Relaxed structures: ZrGeSiO6

In ZrGeSiO6, every Zr atom was replaced by Nb, Sn or Hf. Each began in the structure of ZrGeSiO6, and the atoms and the lattice relaxed within its symmetry.

NbGeSiO6 (P2), unstable to distortion according to a learned potential, relaxed in PBEsol (Quantum ESPRESSO):
{"group": "P2", "cell": {"a": 4.822, "b": 6.392, "c": 5.503, "beta": 114.45}, "sites": [["Ge", "1b", 0, 0.3517, 0.5], ["Nb", "1c", 0.5, 0.995, 0], ["O", "2e", 0.1955, 0.5084, 0.3636], ["O", "2e", 0.2538, 0.1954, 0.7525], ["O", "2e", 0.4849, 0.7964, 0.7378], ["Si", "1d", 0.5, 0.6529, 0.5]]}
